BaAl2HfO6 (R3)

BaAl2HfO6 was derived from BaFe2HfO6 (R32; itself made from LaAlO3 by substitution) by replacing Fe by Al.

Structure relaxed by PBE in the program VASP. Relaxed separately: the machine-learned potential PET-OMat-S.

Computing times, on virtual CPUs of a shared server
Method | k-points | One run
PBE (VASP) | 7×7×7 | 2 min on 2 CPUs
PET-OMat-S | n/a | under 1 s on 1 CPU
One run is the wall time to compute the 10-atom cell from scratch, at fixed geometry with those k-points, plus any analysis of its bands, orbitals and charges, which differs between methods.

In PBE, the valence edge lies off the points of symmetry and was only roughly located, which at times puts the hole mass 10% or more off.

data_BaAl2HfO6
_symmetry_space_group_name_H-M 'R3'
_symmetry_Int_Tables_number 146
_cell_length_a 5.366
_cell_length_b 5.366
_cell_length_c 13.906
_cell_angle_alpha 90
_cell_angle_beta 90
_cell_angle_gamma 120
loop_
_atom_site_label
_atom_site_fract_x
_atom_site_fract_y
_atom_site_fract_z
O1 0.0172 0.4798 0.0141
O2 0.3247 0.2844 0.1707
Al1 0 0 0.2459
Al2 0 0 0.7488
Ba1 0 0 0.993
Hf1 0 0 0.4578

Hf has 6 O at 2.13 Å; Al has 6 O at 1.89 to 2.11 Å.

At 0 K, PET-OMat-S finds no imaginary vibration in a supercell of 80 atoms.

Property | Method and value
Band gap (eV) | PBE gives 4.28
Formation energy (eV/atom) | PBE gives −2.967
Volume per atom (Å³) | PBE gives 11.56, PET-OMat-S gives 11.53
Bulk modulus (GPa) | PET-OMat-S gives 141
Harmonic-mean electron mass (m_e) | PBE gives 0.428
Harmonic-mean hole mass (m_e) | PBE gives 1.31

In PBE the gap is nearly direct; the valence edge is mainly O p.